Computed properties of BaGa2Sn3 (P6/mmm)

The starting structure is a calculated one from the Alexandria database (agm003420473).

How was it computed?
r2SCAN: meta-GGA DFT (our DFT code), gave the structure
PBEsol: plane-wave DFT (our DFT code), relaxed for itself

Computing times, on virtual CPUs of a shared AMD EPYC server
Method | k-points | One run
r2SCAN (our DFT code) | 7×7×8 | 50 s on 1 CPU
PBEsol (our DFT code) | 7×7×8 | 28 s on 1 CPU
TM (VASP) | 7×7×8 | not given
r2SCAN+SOC (our DFT code) | 7×7×8 | 55 s on 2 CPUs
HSE06 (our DFT code) | 6×6×7 | 55 s on 6 CPUs
HISS+SOC (our DFT code) | 6×6×7 | 4.3 min on 16 CPUs
One run is the wall time to compute the 6-atom cell from scratch, at fixed geometry with those k-points, plus any analysis of its bands, orbitals and charges, which differs between methods.

The plasma energy is the unscreened one, from the bands' slopes on the Fermi surface, which was sampled on a fine grid of its own, and not on the k-mesh. It is not the plasmon's energy, which is shifted by transitions between bands. Among metals that have been measured, Drude fits to optical data mostly come within 10% of such values for simple and noble metals. They are up to about 40% lower for transition metals and their compounds, and lower still for strongly correlated ones. The mean over directions is a root mean square, and can be far from the value in any one direction: here the values in the basal plane and along c differ by a factor of up to 1.8. The product ρλ of resistivity and mean free path follows from the Fermi surface alone, which was sampled on a fine grid of its own, and not on the k-mesh. It assumes one mean free path λ for all electrons, and gives neither ρ nor λ by itself. The smaller it is, the less resistivity a thin film's or wire's surfaces add. As a guide to real films it is rough: among metals that have been measured, fits to resistivity against thickness match it for some, and are larger for most, at times tenfold. The mean over directions is a harmonic one, and can be far from the value in any one direction: here the values in the basal plane and along c differ by a factor of up to 2.5.

What does the calculation predict?
Property | Method and value
Formation energy (eV/atom) | r2SCAN gives −0.200, PBEsol gives −0.276
Volume per atom (Å³) | r2SCAN gives 28.24, PBEsol gives 27.43
Drude plasma energy (mean over directions), in eV | r2SCAN gives 6.18, PBEsol gives 6.24
Resistivity times mean free path, ρλ (mean over directions), in 10⁻¹⁶ Ω m² | r2SCAN gives 13.8, PBEsol gives 12.8

It has no band gap in r2SCAN, and the states at the Fermi level are mainly Sn p and Ga p. It has none in HSE06 or HISS+SOC either.

What is known of its stability?
At 0 K, PBEsol finds an imaginary vibration in a supercell of 324 atoms, which may only come from too few k-points.

Where are the atoms?
data_BaGa2Sn3
_symmetry_space_group_name_H-M 'P6/mmm'
_symmetry_Int_Tables_number 191
_cell_length_a 6.461
_cell_length_b 6.461
_cell_length_c 4.687
_cell_angle_alpha 90
_cell_angle_beta 90
_cell_angle_gamma 120
loop_
_atom_site_label
_atom_site_fract_x
_atom_site_fract_y
_atom_site_fract_z
Ga1 0.3333 0.6667 0
Sn1 0 0.5 0.5
Ba1 0 0 0